Relaxed structures from a DFT study of As on O's site in CeO2 (Fm-3m)

They can include metastable forms and reference structures, such as a clean host or a free molecule. Learned potentials proposed many of the starting structures, and made any amorphous part.

A periodic cell (AsCe20O39, charge -1), relaxed in HSE06:
60
Lattice="-2.7188 5.4377 8.1565 8.1565 5.4377 2.7188 -8.1565 5.4377 -2.7188" pbc="T T T"
As -6.798 6.8 -1.362
O -4.028 4.036 -1.323
Ce -2.679 2.659 -0.001
Ce 0.025 5.438 0.008
Ce -2.759 8.097 -0.006
Ce -5.299 5.274 0.131
O -1.36 6.79 1.326
O -4.117 9.478 1.345
O -1.411 9.474 1.317
O -4.028 4.008 1.401
O -1.378 4.11 1.391
O 1.359 4.219 1.356
O -4.063 6.754 1.398
O 1.359 6.8 1.356
O 4.078 6.79 1.385
O 1.359 9.381 1.356
O -6.811 6.828 1.528
Ce 2.693 5.438 2.703
Ce -2.717 5.485 2.741
Ce -5.469 8.176 2.738
Ce 0.011 8.162 2.69
Ce -2.741 10.862 2.684
Ce -0.134 2.888 2.854
O -1.373 6.839 4.005
O -1.349 9.56 4.036
O 1.319 4.127 4.126
O -1.404 4.154 4.125
O -4.078 6.815 4.075
O 1.33 6.81 4.075
O 4.008 6.761 4.088
O 6.625 6.772 4.062
O -9.551 9.49 4.057
O -4.079 9.519 4.075
O 1.394 9.491 4.093
O -6.808 9.56 4.113
O -4.078 12.222 4.075
O -1.401 12.284 4.091
Ce 2.744 8.115 5.433
Ce -2.687 8.176 5.412
Ce 0.002 10.94 5.395
Ce -2.745 13.553 5.437
Ce -0.002 5.504 5.475
Ce -5.416 10.862 5.466
O -1.347 6.828 6.622
O -1.32 9.564 6.743
O 1.404 9.592 6.743
O -4.094 6.754 6.752
O 1.401 6.846 6.779
O -4.04 9.478 6.805
O 4.078 9.519 6.794
O -6.626 12.21 6.806
O -4.009 12.199 6.781
O -1.33 12.247 6.793
O 1.372 12.277 6.864
Ce 0.135 8.327 8.013
Ce 2.716 10.922 8.127
Ce -0.012 13.6 8.178
O 4.028 9.446 9.468
O 1.377 9.547 9.479
Ce 5.298 10.712 10.738

A periodic cell (AsCe20O39, net moment 1 μB), relaxed in HSE06:
60
Lattice="-2.7188 5.4377 8.1565 8.1565 5.4377 2.7188 -8.1565 5.4377 -2.7188" pbc="T T T"
As -6.466 6.808 -1.355
O -4.06 4.093 -1.35
O -4.606 6.835 -1.332
Ce -2.609 2.654 -0.003
Ce -0.026 5.478 0.017
Ce -2.8 8.145 0.03
Ce -5.332 5.118 0.272
O 1.365 4.214 1.279
O -1.358 6.833 1.329
O -4.121 9.427 1.323
O -1.445 9.488 1.303
O -1.327 4.177 1.443
O -4.042 6.697 1.379
O 1.35 6.804 1.369
O 1.323 9.393 1.392
O -4.038 3.965 1.511
O -6.809 6.765 1.481
Ce 2.716 5.433 2.676
Ce -5.456 8.149 2.723
Ce 0.005 8.14 2.689
Ce -2.686 10.849 2.698
Ce -0.087 2.882 2.839
Ce -2.692 5.47 2.757
O -1.349 6.824 4.016
O -1.359 9.564 4.006
O -1.379 4.137 4.147
O 1.34 4.082 4.089
O 4.126 6.67 4.128
O -4.086 6.814 4.051
O 1.391 6.751 4.087
O 7.066 6.752 4.114
O 1.361 9.405 4.13
O -4.093 9.512 4.05
O -9.508 9.552 4.083
O -6.792 9.567 4.079
O -4.055 12.193 4.101
O -1.398 12.302 4.096
Ce -2.698 8.177 5.396
Ce -5.438 10.798 5.42
Ce -0.024 10.991 5.377
Ce -2.772 13.586 5.444
Ce 0.011 5.503 5.464
Ce 2.784 8.037 5.473
O -1.316 6.915 6.632
O -4.031 6.7 6.703
O -3.984 9.531 6.744
O 1.436 9.648 6.705
O -1.326 9.655 6.68
O 1.423 6.862 6.81
O -4.332 12.21 6.797
O -1.461 12.307 6.812
O 1.324 12.315 6.825
O 4.099 9.491 6.856
Ce 0.097 8.479 7.874
Ce -2.793 16.163 8.04
Ce 2.737 10.927 8.144
Ce -0.007 13.6 8.192
O 4.068 9.447 9.521
O 1.411 9.536 9.455
O 1.31 12.19 9.489

A periodic cell (AsCe20O39, charge +7), relaxed in DD-RSH-CAM:
60
Lattice="-2.7188 5.4377 8.1565 8.1565 5.4377 2.7188 -8.1565 5.4377 -2.7188" pbc="T T T"
O -6.799 4.971 -1.362
As -6.799 6.801 -1.36
O -3.983 4.055 -1.286
O -4.941 6.807 -1.341
Ce -2.639 2.748 -0.111
Ce -0.151 5.551 -0.024
Ce -2.801 8.183 0.104
Ce -5.197 5.161 0.247
O -6.819 6.794 0.496
O -0.5 1.368 1.333
O -1.457 9.492 1.277
O 1.359 3.194 1.354
O -1.32 4.176 1.389
O -4.084 6.762 1.407
O 1.358 6.799 1.357
O -4.13 9.512 1.375
O -3.929 3.944 1.463
O -1.371 6.843 1.485
Ce 2.87 5.552 2.736
Ce -5.396 8.226 2.714
Ce -2.734 5.49 2.809
Ce -2.718 10.81 2.758
Ce -0.02 8.049 2.866
Ce -0.249 2.999 2.956
O 4.35 6.722 3.974
O 1.392 9.422 4.037
O -1.379 9.526 4.023
O 1.488 6.756 4.086
O -4.077 6.856 4.074
O -9.55 9.422 4.114
O -6.778 9.526 4.126
O -4.079 9.518 4.075
O -4.078 12.181 4.074
O -1.409 12.273 4.067
O 1.281 4.109 4.173
O -1.465 4.217 4.223
O -1.258 6.879 4.346
Ce -2.76 8.227 5.436
Ce -5.439 10.811 5.392
Ce -0.106 10.854 5.353
Ce -2.81 13.545 5.417
Ce 0.105 5.417 5.516
Ce 2.812 8.109 5.451
O 1.258 12.317 6.523
O 1.466 9.657 6.644
O -4.073 6.764 6.744
O -1.281 9.547 6.697
O 1.408 6.837 6.8
O -4.027 9.512 6.773
O 4.078 9.519 6.794
O -1.489 12.194 6.783
O -4.349 12.16 6.894
O -1.339 6.794 7.657
Ce 0.25 8.441 7.912
Ce 0.02 13.486 8.003
Ce 2.734 10.93 8.059
O 3.928 9.381 9.405
O 1.369 12.281 9.383
O 1.322 9.616 9.48
Ce 5.196 10.598 10.621

A periodic cell (AsCe20O39, charge +6, net moment 1 μB), relaxed in DD-RSH-CAM:
60
Lattice="-2.7188 5.4377 8.1565 8.1565 5.4377 2.7188 -8.1565 5.4377 -2.7188" pbc="T T T"
O -4.168 6.816 -1.37
Ce -2.649 2.727 -0.102
Ce -5.286 5.196 0.033
Ce -0.081 5.496 -0.002
Ce -2.863 8.082 0.073
O -6.894 6.833 0.333
O -0.677 1.437 1.276
As 1.048 1.597 1.259
O 1.275 3.305 1.289
O -4.018 4.029 1.342
O 1.337 9.353 1.344
O -1.471 9.529 1.327
O 4.034 4.184 1.361
O 1.347 6.496 1.379
O -4.202 6.759 1.406
O -4.145 9.508 1.413
O -1.384 4.165 1.46
O -1.423 6.863 1.47
Ce -2.807 5.53 2.754
Ce 2.858 5.557 2.772
Ce 0.034 8.13 2.79
Ce -5.401 8.269 2.802
Ce -2.744 10.799 2.786
Ce -0.342 3.104 3.073
O 4.349 6.764 4.025
O -1.369 9.548 4.045
O -4.069 6.89 4.094
O 1.518 6.868 4.052
O -9.546 9.47 4.067
O -4.063 9.536 4.113
O 1.386 9.576 4.087
O -4.099 12.22 4.092
O -1.408 12.315 4.098
O 1.246 4.161 4.175
O -6.796 9.563 4.15
O -1.526 4.285 4.254
O -1.253 6.905 4.395
Ce 2.82 8.189 5.399
Ce -0.093 10.842 5.427
Ce -2.842 13.503 5.444
Ce 0.082 5.487 5.54
Ce -2.72 8.212 5.464
Ce -5.464 10.885 5.472
O 1.312 12.303 6.54
O -1.248 9.536 6.745
O 1.462 9.635 6.712
O -4.067 6.695 6.761
O 1.393 6.863 6.751
O -6.716 9.486 6.814
O -4.025 9.469 6.826
O 4.057 9.554 6.756
O -1.442 12.222 6.82
O -4.154 12.158 6.875
O -1.381 6.816 7.549
Ce 0.38 8.377 7.989
Ce -2.921 15.872 7.971
Ce 2.755 10.972 8.091
Ce -0.034 13.542 8.096
O 3.933 9.363 9.432
O 1.368 12.301 9.435

A periodic cell (AsCe20O39, charge +5), relaxed in DD-RSH-CAM:
60
Lattice="-2.7188 5.4377 8.1565 8.1565 5.4377 2.7188 -8.1565 5.4377 -2.7188" pbc="T T T"
O -4.151 6.784 -1.352
As -7.065 6.949 -1.167
Ce -2.636 2.71 -0.104
Ce -0.086 5.503 -0.026
Ce -2.836 8.121 0.036
Ce -5.226 5.162 0.065
O -6.902 6.831 0.568
O 1.393 9.367 1.348
O -1.42 9.574 1.311
O -0.654 1.425 1.391
O 1.286 3.234 1.384
O -3.994 4.014 1.352
O 1.334 6.497 1.388
O -4.181 6.764 1.426
O -1.423 6.891 1.363
O -4.129 9.503 1.386
O -1.369 4.197 1.469
Ce 0.031 8.143 2.73
Ce 2.844 5.539 2.777
Ce -2.79 5.594 2.764
Ce -5.408 8.272 2.795
Ce -2.722 10.794 2.778
Ce -0.371 3.155 3.102
O 4.351 6.751 4.019
O -4.077 6.874 4.135
O -1.29 6.896 4.116
O 1.506 6.875 4.068
O -9.545 9.447 4.087
O -6.804 9.55 4.148
O -4.068 9.536 4.071
O -1.343 9.558 4.072
O 1.418 9.573 4.096
O -4.088 12.214 4.078
O -1.421 12.341 4.119
O 1.253 4.172 4.159
O -1.568 4.314 4.287
Ce 2.807 8.182 5.42
Ce -0.078 10.845 5.431
Ce -5.445 10.864 5.445
Ce 0.025 5.561 5.539
Ce -2.656 8.143 5.494
Ce -2.854 13.51 5.46
O 1.323 12.273 6.551
O 1.401 9.57 6.738
O -4.094 6.699 6.824
O 1.425 6.839 6.774
O -6.686 9.458 6.827
O -4.013 9.46 6.812
O -1.276 9.564 6.796
O 4.019 9.551 6.769
O -4.143 12.169 6.827
O -1.43 12.226 6.824
O -1.332 6.804 6.86
Ce -2.83 16 7.932
Ce 0.253 8.266 7.965
Ce 2.707 10.915 8.1
Ce -0.026 13.542 8.097
O 1.356 12.274 9.44
O 3.969 9.412 9.458
O 1.289 9.585 9.484

A periodic cell (AsCe20O39, charge +4, net moment 1 μB), relaxed in DD-RSH-CAM:
60
Lattice="-2.7188 5.4377 8.1565 8.1565 5.4377 2.7188 -8.1565 5.4377 -2.7188" pbc="T T T"
O -3.969 3.972 -1.307
O -4.189 6.737 -1.324
As -7.101 6.78 -1.137
Ce -2.649 2.673 -0.082
Ce -0.016 5.457 0.032
Ce -2.82 8.089 0.033
Ce -5.201 5.133 0.092
O -6.928 6.761 0.599
O -1.421 9.518 1.29
O 1.397 9.466 1.335
O -0.684 1.361 1.397
O -4.016 3.988 1.385
O -1.418 4.135 1.42
O 1.336 4.137 1.424
O -4.17 6.746 1.435
O -1.412 6.826 1.403
O 1.325 6.802 1.368
O -4.131 9.49 1.376
Ce 2.74 5.46 2.689
Ce 0.028 8.157 2.718
Ce -2.732 10.81 2.749
Ce -2.797 5.565 2.778
Ce -5.392 8.276 2.809
Ce -0.247 3.225 2.991
O 4.361 6.742 4.02
O -9.542 9.408 4.049
O -4.078 6.845 4.141
O 1.469 6.814 4.084
O -4.06 9.524 4.078
O 1.411 9.526 4.113
O -1.348 9.589 4.058
O -4.107 12.191 4.071
O -1.408 12.372 4.09
O 1.288 4.133 4.223
O -1.506 4.301 4.215
O -1.304 6.91 4.156
O -6.796 9.582 4.175
Ce 2.756 8.146 5.448
Ce -0.082 10.86 5.416
Ce -2.804 13.482 5.413
Ce -2.68 8.146 5.493
Ce -5.444 10.872 5.474
Ce 0.031 5.569 5.569
O 1.333 12.282 6.535
O -4.118 6.687 6.826
O 1.375 6.881 6.819
O -4.017 9.449 6.824
O -1.303 9.515 6.766
O 4.015 9.523 6.767
O 1.351 9.574 6.784
O -4.146 12.173 6.821
O -1.402 12.172 6.813
O -1.367 6.763 6.917
Ce -2.845 15.964 7.889
Ce 0.132 8.316 8.064
Ce 2.693 10.889 8.096
Ce -0.033 13.543 8.119
O 3.986 9.388 9.424
O 1.319 12.2 9.405
O 1.347 9.509 9.502

A periodic cell (AsCe20O39, charge +3), relaxed in DD-RSH-CAM:
60
Lattice="-2.7188 5.4377 8.1565 8.1565 5.4377 2.7188 -8.1565 5.4377 -2.7188" pbc="T T T"
O -3.962 3.976 -1.311
O -4.191 6.74 -1.325
As -7.119 6.803 -1.131
Ce -2.631 2.687 -0.073
Ce -0.001 5.471 0.027
Ce -2.823 8.083 0.025
Ce -5.253 5.134 0.065
O -6.947 6.715 0.661
O 1.42 9.379 1.328
O -1.407 9.474 1.301
O -0.761 1.301 1.415
O -4.032 4.001 1.385
O -1.413 4.121 1.388
O 1.364 4.268 1.408
O -4.166 6.757 1.431
O -1.408 6.801 1.396
O 1.325 6.821 1.367
O -4.11 9.498 1.369
Ce 2.746 5.476 2.684
Ce 0.031 8.137 2.712
Ce -2.703 10.827 2.737
Ce -2.794 5.547 2.758
Ce -5.382 8.275 2.792
Ce -0.19 3.202 2.946
O 4.363 6.76 4.023
O -9.53 9.424 4.037
O -4.066 6.835 4.137
O 1.472 6.807 4.084
O -4.056 9.523 4.067
O 1.399 9.496 4.113
O -1.348 9.595 4.054
O -4.105 12.195 4.064
O -1.411 12.363 4.101
O 1.316 4.134 4.22
O -1.485 4.289 4.183
O -1.301 6.903 4.155
O -6.789 9.586 4.171
Ce -0.063 10.867 5.394
Ce -2.789 13.5 5.402
Ce -2.676 8.143 5.493
Ce 2.751 8.144 5.454
Ce -5.444 10.879 5.469
Ce 0.027 5.561 5.565
O 1.349 12.279 6.524
O -4.115 6.699 6.825
O 1.367 6.883 6.819
O -4.011 9.462 6.804
O -1.301 9.519 6.761
O 4.028 9.52 6.77
O 1.357 9.575 6.789
O -4.143 12.188 6.81
O -1.39 12.183 6.809
O -1.367 6.774 6.912
Ce -2.825 15.967 7.944
Ce 0.103 8.328 8.085
Ce 2.706 10.883 8.103
Ce -0.025 13.54 8.117
O 4.002 9.401 9.432
O 1.326 12.197 9.397
O 1.36 9.501 9.505
